Relaxed structures: ZnV2O6

In ZnV2O6, every V atom was replaced by Sb or Bi. Each began in the structure of ZnV2O6, and the atoms and the lattice relaxed within its symmetry.

ZnV2O6 (C2), relaxed in PBEsol (VASP):
{"group": "C2", "cell": {"a": 9.785, "b": 3.6, "c": 6.737, "beta": 97.4}, "sites": [["O", "4c", 0.0789, 0.0073, 0.7684], ["O", "4c", 0.1443, 0.5049, 0.1256], ["O", "4c", 0.2398, 0.506, 0.6032], ["V", "4c", 0.2309, 0.0052, 0.683], ["Zn", "2a", 0, 0.1611, 0]]}

ZnSb2O6 (C2), held on the lattice of ZnV2O6, relaxed in PBEsol (VASP) (doubtful):
{"group": "C2", "cell": {"a": 9.787, "b": 3.6, "c": 6.737, "beta": 97.4}, "sites": [["O", "4c", 0.0393, 0.0231, 0.7253], ["O", "4c", 0.1382, 0.5231, 0.0563], ["O", "4c", 0.2334, 0.0232, 0.3903], ["Sb", "4c", 0.2279, 0.0232, 0.715], ["Zn", "2a", 0, 0.0228, 0]]}
